Relaxed structures: Mo4Rh5Zn

Films of Mo4Rh5Zn with (101) faces were cut to different thicknesses. Each has the bulk's composition, and bare surfaces. Indices refer to the conventional cell of the ordered crystal (P4/mmm). On the tetragonal axes of the simpler crystal in which Zn and Mo aren't told apart, (101) is of the type {501}. The in-plane lattice was held at the bulk's, and all atoms relaxed.

The (101) surface of Mo4Rh5Zn (P4/mmm), 5.4 Å film, relaxed in r2SCAN:
20
Lattice="19.0023 0 0 0 2.755 0 0 0 17.9067" pbc="T T F"
Rh 11.427 1.377 6.543
Mo 1.864 0 6.7
Mo 5.867 0 7.203
Rh 14.805 1.377 7.235
Zn 9.379 0 7.349
Rh 18.901 1.377 7.68
Rh 3.718 1.377 7.938
Mo 12.759 0 8.296
Rh 7.585 1.377 8.612
Mo 16.59 0 8.709
Mo 1.616 0 9.198
Rh 10.621 1.377 9.294
Mo 5.447 0 9.611
Rh 14.487 1.377 9.969
Rh 18.307 1.377 10.226
Zn 8.827 0 10.557
Mo 12.338 0 10.703
Rh 3.401 1.377 10.672
Mo 16.342 0 11.206
Rh 6.779 1.377 11.364

The (101) surface of Mo4Rh5Zn (P4/mmm), 5.4 Å film, relaxed in PBEsol:
20
Lattice="18.9252 0 0 0 2.7397 0 0 0 17.9067" pbc="T T F"
Rh 11.391 1.37 6.566
Mo 1.853 0 6.714
Mo 5.84 0 7.193
Rh 14.738 1.37 7.24
Zn 9.334 0 7.352
Rh 18.832 1.37 7.692
Rh 3.704 1.37 7.942
Mo 12.718 0 8.307
Rh 7.54 1.37 8.616
Mo 16.521 0 8.688
Mo 1.611 0 9.218
Rh 10.592 1.37 9.291
Mo 5.414 0 9.599
Rh 14.428 1.37 9.965
Rh 18.225 1.37 10.215
Zn 8.798 0 10.554
Mo 12.292 0 10.714
Rh 3.394 1.37 10.667
Mo 16.279 0 11.193
Rh 6.741 1.37 11.341

The (101) surface of Mo4Rh5Zn (P4/mmm), 8.1 Å film, relaxed in r2SCAN:
30
Lattice="19.0023 0 0 0 2.755 0 0 0 20.6176" pbc="T T F"
Mo 1.791 0 6.626
Rh 11.514 1.377 6.585
Mo 5.736 0 7.171
Rh 14.943 1.377 7.244
Zn 9.408 0 7.444
Rh 18.765 1.377 7.629
Rh 3.609 1.377 8.001
Mo 12.884 0 8.231
Rh 7.474 1.377 8.556
Mo 16.659 0 8.692
Mo 1.478 0 9.102
Rh 10.856 1.377 9.246
Mo 5.381 0 9.627
Rh 14.586 1.377 9.862
Zn 8.904 0 10.309
Rh 18.405 1.377 10.309
Rh 3.222 1.377 10.755
Mo 12.427 0 10.99
Rh 6.952 1.377 11.371
Mo 16.33 0 11.515
Mo 1.148 0 11.926
Rh 10.334 1.377 12.062
Mo 4.924 0 12.386
Rh 14.199 1.377 12.617
Rh 18.045 1.377 12.989
Zn 8.4 0 13.173
Mo 12.072 0 13.446
Rh 2.864 1.377 13.374
Mo 16.017 0 13.992
Rh 6.293 1.377 14.033

The (101) surface of Mo4Rh5Zn (P4/mmm), 8.1 Å film, relaxed in PBEsol:
30
Lattice="18.9252 0 0 0 2.7397 0 0 0 20.6176" pbc="T T F"
Mo 1.789 0 6.647
Rh 11.456 1.37 6.609
Mo 5.696 0 7.186
Rh 14.884 1.37 7.251
Zn 9.353 0 7.461
Rh 18.703 1.37 7.645
Rh 3.589 1.37 8.026
Mo 12.842 0 8.239
Rh 7.417 1.37 8.572
Mo 16.595 0 8.696
Mo 1.47 0 9.129
Rh 10.817 1.37 9.251
Mo 5.347 0 9.652
Rh 14.531 1.37 9.857
Zn 8.868 0 10.309
Rh 18.33 1.37 10.309
Rh 3.204 1.37 10.761
Mo 12.389 0 10.966
Rh 6.918 1.37 11.367
Mo 16.265 0 11.488
Mo 1.14 0 11.921
Rh 10.318 1.37 12.046
Mo 4.894 0 12.379
Rh 14.147 1.37 12.592
Rh 17.958 1.37 12.973
Zn 8.382 0 13.157
Mo 12.039 0 13.431
Rh 2.851 1.37 13.366
Mo 15.946 0 13.97
Rh 6.279 1.37 14.009

The (101) surface of Mo4Rh5Zn (P4/mmm), 10.8 Å film, relaxed in r2SCAN:
40
Lattice="19.0023 0 0 0 2.755 0 0 0 23.3285" pbc="T T F"
Rh 11.429 1.377 6.537
Mo 1.818 0 6.689
Mo 5.719 0 7.235
Rh 14.943 1.377 7.2
Zn 9.355 0 7.392
Rh 18.796 1.377 7.666
Rh 3.61 1.377 8.054
Mo 12.869 0 8.2
Rh 7.479 1.377 8.562
Mo 16.646 0 8.731
Mo 1.489 0 9.168
Rh 10.828 1.377 9.177
Mo 5.383 0 9.696
Rh 14.57 1.377 9.809
Zn 8.906 0 10.291
Rh 18.392 1.377 10.329
Mo 12.439 0 10.822
Rh 3.241 1.377 10.838
Mo 16.286 0 11.366
Rh 6.981 1.377 11.399
Rh 10.428 1.377 11.93
Mo 1.124 0 11.962
Mo 4.97 0 12.507
Rh 14.168 1.377 12.49
Zn 8.504 0 13.037
Rh 18.02 1.377 12.999
Rh 2.84 1.377 13.52
Mo 12.027 0 13.633
Mo 15.921 0 14.16
Rh 6.582 1.377 14.151
Mo 0.763 0 14.597
Rh 9.93 1.377 14.767
Mo 4.54 0 15.129
Rh 13.8 1.377 15.275
Rh 17.615 1.377 15.663
Zn 8.055 0 15.936
Mo 11.69 0 16.094
Rh 2.467 1.377 16.128
Mo 15.591 0 16.64
Rh 5.98 1.377 16.792

The (101) surface of Mo4Rh5Zn (P4/mmm), 10.8 Å film, relaxed in PBEsol:
40
Lattice="18.9252 0 0 0 2.7397 0 0 0 23.3285" pbc="T T F"
Rh 11.379 1.37 6.572
Mo 1.813 0 6.71
Mo 5.676 0 7.25
Rh 14.884 1.37 7.221
Zn 9.307 0 7.424
Rh 18.731 1.37 7.685
Rh 3.588 1.37 8.083
Mo 12.829 0 8.21
Rh 7.417 1.37 8.58
Mo 16.583 0 8.733
Mo 1.476 0 9.194
Rh 10.799 1.37 9.197
Mo 5.352 0 9.72
Rh 14.52 1.37 9.816
Zn 8.868 0 10.292
Rh 18.312 1.37 10.335
Mo 12.399 0 10.838
Rh 3.219 1.37 10.845
Mo 16.221 0 11.376
Rh 6.947 1.37 11.402
Rh 10.392 1.37 11.927
Mo 1.118 0 11.953
Mo 4.94 0 12.491
Rh 14.12 1.37 12.483
Zn 8.471 0 13.037
Rh 17.952 1.37 12.994
Rh 2.819 1.37 13.512
Mo 11.986 0 13.609
Mo 15.863 0 14.135
Rh 6.539 1.37 14.132
Mo 0.755 0 14.595
Rh 9.922 1.37 14.748
Mo 4.51 0 15.118
Rh 13.75 1.37 15.245
Rh 17.533 1.37 15.643
Zn 8.031 0 15.904
Mo 11.663 0 16.079
Rh 2.455 1.37 16.107
Mo 15.525 0 16.618
Rh 5.959 1.37 16.756
